Relaxed structures: La5Nb2O12

In La5Nb2O12, a fraction x of the Nb atoms was replaced by Ta. Every composition used one cell of 19 atoms with 2 of these sites, and the atoms and the lattice relaxed.

La5Nb2O12 (C2/m), relaxed in r2SCAN (VASP):
{"group": "C2/m", "cell": {"a": 12.974, "b": 6.093, "c": 7.841, "beta": 107.4}, "sites": [["La", "2a", 0, 0, 0], ["La", "4i", 0.1923, 0.5, 0.3309], ["La", "4i", 0.1924, 0.5, 0.8598], ["Nb", "4h", 0, 0.2385, 0.5], ["O", "4i", 0.0013, 0.5, 0.3217], ["O", "4i", 0.0016, 0, 0.6826], ["O", "8j", 0.1561, 0.2491, 0.079], ["O", "8j", 0.1576, 0.2631, 0.5775]]}

La5TaNbO12 (C2), relaxed in PBEsol (VASP):
{"group": "C2", "cell": {"a": 12.899, "b": 6.049, "c": 7.779, "beta": 107.36}, "sites": [["La", "2a", 0, 0, 0], ["La", "4c", 0.1926, 0.4998, 0.3312], ["La", "4c", 0.1929, 0.4996, 0.8598], ["Nb", "2b", 0, 0.7601, 0.5], ["O", "4c", 0.0013, 0.4964, 0.3204], ["O", "4c", 0.0014, 0.0042, 0.6833], ["O", "4c", 0.1559, 0.751, 0.0786], ["O", "4c", 0.1564, 0.2487, 0.0791], ["O", "4c", 0.158, 0.7364, 0.578], ["O", "4c", 0.1592, 0.2637, 0.5784], ["Ta", "2b", 0, 0.2402, 0.5]]}

La5Ta2O12 (C2/m), relaxed in PBEsol (VASP):
{"group": "C2/m", "cell": {"a": 12.916, "b": 6.046, "c": 7.778, "beta": 107.34}, "sites": [["La", "2a", 0, 0, 0], ["La", "4i", 0.1929, 0.5, 0.3313], ["La", "4i", 0.1932, 0.5, 0.86], ["O", "4i", 0.0013, 0, 0.6834], ["O", "4i", 0.0013, 0.5, 0.3206], ["O", "8j", 0.1561, 0.2488, 0.0787], ["O", "8j", 0.1587, 0.2633, 0.5784], ["Ta", "4h", 0, 0.2405, 0.5]]}
